Relaxed structures: In5P4Sb

Films of In5P4Sb with (010) faces were cut to different thicknesses. Each has the bulk's composition, and bare surfaces. Indices refer to the conventional cell of the ordered crystal (Cm). On the cubic axes of the simpler crystal in which P and Sb aren't told apart, (010) is of the type {110}. The in-plane lattice was held at the bulk's, and all atoms relaxed.

In5P4Sb (Cm), relaxed in r2SCAN+D3(BJ)-ATM:
{"group": "Cm", "cell": {"a": 14.086, "b": 4.251, "c": 10.41, "beta": 119.57}, "sites": [["In", "2a", 0.1157, 0.5, 0.4035], ["In", "2a", 0.1965, 0, 0.7946], ["In", "2a", 0.286, 0.5, 0.1751], ["In", "2a", 0.4048, 0, 0.6218], ["In", "2a", 0.4967, 0.5, 0.0041], ["P", "2a", 0.0036, 0, 0.7627], ["P", "2a", 0.0953, 0.5, 0.1456], ["P", "2a", 0.2048, 0, 0.554], ["P", "2a", 0.2948, 0.5, 0.9367], ["Sb", "2a", 0.4018, 0, 0.3518]]}

The (010) surface of In5P4Sb (Cm), 4.2 Å film, relaxed in HSE06:
20
Lattice="12.7908 -0.0117 0 -2.8532 10.0514 0 0 0 15.123" pbc="T T F"
Sb -0.223 4.578 5.786
P 11.061 0.487 6.324
P 1.295 8.68 6.329
P 6.848 6.594 6.431
P 5.524 2.617 6.461
In 10.781 2.86 7.123
In -0.496 7.065 7.058
In 3.824 0.94 7.281
In 5.175 4.953 7.348
In 6.611 8.91 7.402
In 1.643 3.891 7.721
In 8.793 5.96 7.842
In -2.647 9.984 7.775
In 2.959 7.892 8
In 7.326 2.033 8.065
P 1.88 1.574 8.692
P 10.493 7.637 8.662
P 9.117 3.649 8.794
P 3.239 5.519 8.799
Sb 4.746 9.598 9.337

The (010) surface of In5P4Sb (Cm), 4.2 Å film, relaxed in PBEsol:
20
Lattice="12.7158 0.0002 0 -2.8271 10.0055 0 0 0 15.123" pbc="T T F"
Sb -0.224 4.562 5.799
P 11.003 0.499 6.311
P 1.282 8.643 6.306
P 5.485 2.613 6.422
P 6.82 6.571 6.401
In -0.489 7.033 7.091
In 10.723 2.856 7.15
In 3.805 0.94 7.287
In 5.156 4.936 7.345
In 6.591 8.874 7.402
In 1.646 3.871 7.721
In 8.749 5.943 7.836
In -2.616 9.939 7.778
In 7.283 2.03 8.032
In 2.951 7.859 7.973
P 1.875 1.568 8.722
P 10.43 7.616 8.701
P 9.053 3.641 8.817
P 3.231 5.502 8.812
Sb 4.72 9.565 9.324

The (010) surface of In5P4Sb (Cm), 4.2 Å film, relaxed in r2SCAN:
20
Lattice="12.778 0.0017 0 -2.8397 10.0567 0 0 0 15.123" pbc="T T F"
Sb -0.219 4.583 5.777
P 11.048 0.499 6.318
P 1.302 8.689 6.323
P 6.846 6.607 6.424
P 5.52 2.625 6.452
In 10.775 2.875 7.123
In -0.486 7.068 7.061
In 3.823 0.946 7.282
In 5.177 4.961 7.348
In 6.615 8.924 7.404
In 1.646 3.895 7.719
In 8.792 5.975 7.841
In -2.632 9.989 7.775
In 2.966 7.903 8
In 7.322 2.04 8.062
P 1.877 1.578 8.699
P 10.489 7.654 8.671
P 9.111 3.662 8.8
P 3.239 5.527 8.805
Sb 4.75 9.612 9.346

The (010) surface of In5P4Sb (Cm), 4.2 Å film, relaxed in r2SCAN+D3(BJ)-ATM:
20
Lattice="12.7297 -0.002 0 -2.832 10.018 0 0 0 15.123" pbc="T T F"
Sb -0.218 4.565 5.768
P 11.008 0.493 6.309
P 1.299 8.654 6.314
P 5.502 2.612 6.441
P 6.82 6.579 6.413
In 10.732 2.862 7.121
In -0.489 7.04 7.06
In 3.806 0.941 7.28
In 5.154 4.941 7.345
In 6.584 8.888 7.403
In 1.635 3.88 7.72
In 8.755 5.949 7.843
In -2.627 9.951 7.778
In 2.951 7.872 8.002
In 7.292 2.03 8.063
P 1.871 1.571 8.71
P 10.451 7.62 8.682
P 9.079 3.644 8.809
P 3.227 5.503 8.814
Sb 4.731 9.573 9.355

The (010) surface of In5P4Sb (Cm), 6.4 Å film, relaxed in HSE06:
30
Lattice="12.7908 -0.0117 0 -2.8532 10.0514 0 0 0 17.2461" pbc="T T F"
Sb 0.039 4.512 6.034
P 11.452 0.444 6.324
P 5.617 2.592 6.334
P 7.174 6.406 6.336
P 1.345 8.617 6.329
In -0.595 7.109 6.845
In 6.775 8.84 6.802
In 3.755 0.982 6.898
In 10.761 2.808 6.854
In 5.149 5.002 6.898
In 12.613 0.073 8.623
P 1.956 1.568 8.623
In 6.809 2.242 8.623
P 9.048 3.541 8.623
In 1.257 4.063 8.623
P 3.34 5.609 8.623
In 8.374 6.044 8.623
P 10.441 7.627 8.623
In 2.439 8.054 8.623
Sb 4.776 9.599 8.623
In 3.755 0.982 10.348
In 5.149 5.002 10.348
In 10.761 2.808 10.392
In -0.595 7.109 10.402
In 6.775 8.84 10.444
P 11.452 0.444 10.922
P 5.617 2.592 10.912
P 7.174 6.406 10.911
P 1.345 8.617 10.918
Sb 0.039 4.512 11.212

The (010) surface of In5P4Sb (Cm), 6.4 Å film, relaxed in PBEsol:
30
Lattice="12.7158 0.0002 0 -2.8271 10.0055 0 0 0 17.2461" pbc="T T F"
Sb 0.054 4.489 6.034
P 11.401 0.451 6.313
P 5.596 2.584 6.32
P 7.151 6.375 6.326
P 1.358 8.576 6.315
In 6.755 8.804 6.823
In 3.74 0.979 6.913
In 10.706 2.805 6.873
In 5.125 4.987 6.915
In -0.581 7.077 6.862
In 12.522 0.094 8.623
P 1.936 1.565 8.623
In 6.743 2.253 8.623
P 8.984 3.538 8.623
In 1.232 4.051 8.623
P 3.308 5.592 8.623
In 8.314 6.032 8.623
P 10.374 7.611 8.623
In 2.402 8.026 8.623
Sb 4.743 9.567 8.623
In 3.74 0.979 10.333
In 5.125 4.987 10.331
In 10.706 2.805 10.373
In -0.581 7.077 10.384
In 6.755 8.804 10.423
P 11.401 0.451 10.933
P 5.596 2.584 10.926
P 7.151 6.375 10.92
P 1.358 8.576 10.931
Sb 0.054 4.489 11.212

The (010) surface of In5P4Sb (Cm), 6.4 Å film, relaxed in r2SCAN:
30
Lattice="12.778 0.0017 0 -2.8397 10.0567 0 0 0 17.2461" pbc="T T F"
Sb 0.047 4.515 6.023
P 11.449 0.453 6.315
P 5.616 2.601 6.325
P 7.179 6.414 6.327
P 1.353 8.627 6.319
In 10.755 2.82 6.848
In -0.589 7.115 6.837
In 6.784 8.852 6.798
In 3.752 0.989 6.894
In 5.148 5.014 6.893
In 12.598 0.087 8.623
P 1.951 1.574 8.623
In 6.797 2.255 8.623
P 9.042 3.552 8.623
In 1.249 4.072 8.623
P 3.335 5.619 8.623
In 8.37 6.057 8.623
P 10.437 7.644 8.623
In 2.435 8.067 8.623
Sb 4.78 9.612 8.623
In 3.752 0.989 10.352
In 10.755 2.82 10.398
In 5.148 5.014 10.353
In -0.589 7.115 10.409
In 6.784 8.852 10.448
P 11.449 0.453 10.931
P 5.616 2.601 10.921
P 7.179 6.414 10.919
P 1.353 8.627 10.927
Sb 0.047 4.515 11.223

The (010) surface of In5P4Sb (Cm), 6.4 Å film, relaxed in r2SCAN+D3(BJ)-ATM:
30
Lattice="12.7297 -0.002 0 -2.832 10.018 0 0 0 17.2461" pbc="T T F"
Sb 0.051 4.495 6.021
P 11.413 0.447 6.313
P 5.597 2.588 6.323
P 7.155 6.383 6.326
P 1.35 8.591 6.317
In 10.712 2.807 6.848
In -0.592 7.087 6.837
In 6.755 8.815 6.798
In 3.734 0.985 6.893
In 5.123 4.995 6.894
In 12.547 0.084 8.623
P 1.942 1.568 8.623
In 6.766 2.246 8.623
P 9.007 3.535 8.623
In 1.236 4.058 8.623
P 3.319 5.597 8.623
In 8.333 6.031 8.623
P 10.395 7.61 8.623
In 2.418 8.036 8.623
Sb 4.76 9.573 8.623
In 3.734 0.985 10.353
In 10.712 2.807 10.398
In 5.123 4.995 10.352
In -0.592 7.087 10.409
In 6.755 8.815 10.448
P 11.413 0.447 10.933
P 5.597 2.588 10.923
P 7.155 6.383 10.92
P 1.35 8.591 10.929
Sb 0.051 4.495 11.225

The (010) surface of In5P4Sb (Cm), 8.5 Å film, relaxed in HSE06:
40
Lattice="12.7908 -0.0117 0 -2.8532 10.0514 0 0 0 19.3691" pbc="T T F"
Sb -0.004 4.526 5.949
P 11.445 0.473 6.334
P 5.602 2.579 6.313
P 7.203 6.422 6.308
P 1.344 8.585 6.33
In 6.815 8.836 6.894
In 3.825 0.926 7.038
In 10.81 2.826 6.99
In 5.242 4.983 6.998
In -0.552 7.073 6.991
In 1.417 3.988 8.361
In 12.671 0.061 8.539
In 6.912 2.204 8.471
In 8.444 6.062 8.522
In 2.556 7.976 8.496
P 2.028 1.513 8.707
P 9.076 3.56 8.686
P 3.432 5.558 8.659
P 10.489 7.632 8.721
Sb 4.84 9.576 8.681
P 5.52 2.612 10.648
P 11.254 0.527 10.71
Sb -0.129 4.556 10.688
P 6.997 6.533 10.663
P 1.254 8.592 10.683
In 3.475 1.042 10.847
In 4.849 5.093 10.83
In 10.378 2.945 10.873
In -0.91 7.235 10.898
In 6.386 9.008 11.008
In 8.794 5.945 12.331
In 7.27 2.041 12.378
In 2.988 7.857 12.379
In -2.58 10.015 12.371
In 1.846 3.817 12.475
P 9.166 3.553 13.039
P 3.623 5.505 13.035
P 2.234 1.402 13.061
P 10.571 7.599 13.056
Sb 4.965 9.546 13.421

The (010) surface of In5P4Sb (Cm), 8.5 Å film, relaxed in PBEsol:
40
Lattice="12.7158 0.0002 0 -2.8271 10.0055 0 0 0 19.3691" pbc="T T F"
Sb 0.006 4.508 5.952
P 11.391 0.481 6.328
P 5.573 2.571 6.297
P 7.184 6.391 6.302
P 1.35 8.545 6.319
In 6.796 8.798 6.92
In 10.761 2.822 7.018
In 5.226 4.965 7.019
In -0.536 7.04 7.021
In 3.81 0.922 7.06
In 1.405 3.974 8.362
In 12.585 0.078 8.545
In 6.862 2.207 8.464
In 8.394 6.048 8.529
In 2.533 7.944 8.498
P 2.008 1.509 8.716
P 9.018 3.556 8.695
P 3.409 5.54 8.666
P 10.427 7.614 8.738
Sb 4.813 9.54 8.689
P 5.482 2.611 10.631
P 11.181 0.537 10.703
Sb -0.132 4.538 10.68
P 6.953 6.512 10.653
P 1.247 8.559 10.674
In 3.45 1.045 10.84
In 4.814 5.081 10.824
In 10.304 2.942 10.872
In -0.91 7.21 10.905
In 6.35 8.977 11.007
In 7.235 2.038 12.348
In 8.755 5.925 12.31
In -2.545 9.968 12.35
In 1.852 3.795 12.449
In 2.989 7.825 12.351
P 9.122 3.542 13.05
P 3.62 5.484 13.041
P 2.24 1.388 13.067
P 10.518 7.574 13.072
Sb 4.951 9.511 13.417

The (010) surface of In5P4Sb (Cm), 8.5 Å film, relaxed in r2SCAN:
40
Lattice="12.778 0.0017 0 -2.8397 10.0567 0 0 0 19.3691" pbc="T T F"
Sb 0.005 4.53 5.937
P 11.444 0.482 6.324
P 5.598 2.587 6.298
P 7.212 6.429 6.296
P 1.352 8.594 6.319
In 6.826 8.846 6.886
In 3.822 0.932 7.032
In 10.806 2.838 6.982
In 5.244 4.994 6.988
In -0.546 7.079 6.984
In 1.413 3.995 8.361
In 12.654 0.076 8.541
In 6.903 2.215 8.463
In 8.441 6.076 8.521
In 2.555 7.987 8.494
P 2.024 1.517 8.707
P 9.07 3.573 8.682
P 3.431 5.567 8.655
P 10.485 7.65 8.723
Sb 4.843 9.589 8.671
P 5.515 2.621 10.646
P 11.24 0.54 10.715
Sb -0.126 4.56 10.698
P 6.993 6.546 10.662
P 1.261 8.6 10.687
In 3.472 1.047 10.848
In 4.846 5.104 10.828
In 10.364 2.959 10.875
In -0.906 7.243 10.906
In 6.383 9.025 11.008
In 8.791 5.961 12.338
In 7.263 2.052 12.385
In 2.997 7.866 12.388
In -2.565 10.022 12.381
In 1.857 3.817 12.483
P 3.635 5.51 13.045
P 2.243 1.4 13.074
P 9.161 3.566 13.05
P 10.567 7.616 13.072
Sb 4.974 9.559 13.432

The (010) surface of In5P4Sb (Cm), 8.5 Å film, relaxed in r2SCAN+D3(BJ)-ATM:
40
Lattice="12.7297 -0.002 0 -2.832 10.018 0 0 0 19.3691" pbc="T T F"
Sb 0.006 4.512 5.937
P 11.406 0.477 6.325
P 5.577 2.575 6.295
P 7.189 6.399 6.295
P 1.346 8.558 6.318
In 6.798 8.809 6.892
In 3.804 0.927 7.036
In 10.764 2.825 6.988
In 5.222 4.974 6.992
In -0.549 7.051 6.991
In 1.404 3.98 8.36
In 12.604 0.073 8.543
In 6.874 2.205 8.461
In 8.406 6.05 8.522
In 2.54 7.955 8.493
P 2.015 1.511 8.713
P 9.035 3.556 8.687
P 3.416 5.545 8.658
P 10.443 7.617 8.731
Sb 4.823 9.55 8.677
P 5.494 2.609 10.638
P 11.197 0.534 10.711
Sb -0.126 4.542 10.692
P 6.964 6.519 10.656
P 1.254 8.566 10.682
In 3.457 1.042 10.847
In 4.824 5.083 10.826
In 10.321 2.945 10.876
In -0.907 7.215 10.909
In 6.353 8.988 11.009
In 8.753 5.935 12.333
In 7.231 2.041 12.378
In 2.983 7.835 12.381
In -2.559 9.984 12.377
In 1.849 3.801 12.478
P 3.625 5.487 13.044
P 2.24 1.391 13.074
P 9.127 3.548 13.051
P 10.526 7.583 13.075
Sb 4.955 9.52 13.432
